Relaxed structures: GaN

The crystal structure of GaN was changed from zinc blende to wurtzite, R-3m or NiAs type. The composition was held, and the atoms and the lattice relaxed within each structure's symmetry.

GaN (R-3m), relaxed in PBE (VASP):
{"group": "R-3m", "cell": {"a": 3.193, "c": 16.786}, "sites": [["Ga", "6c", 0, 0, 0.4263], ["N", "6c", 0, 0, 0.0453]]}
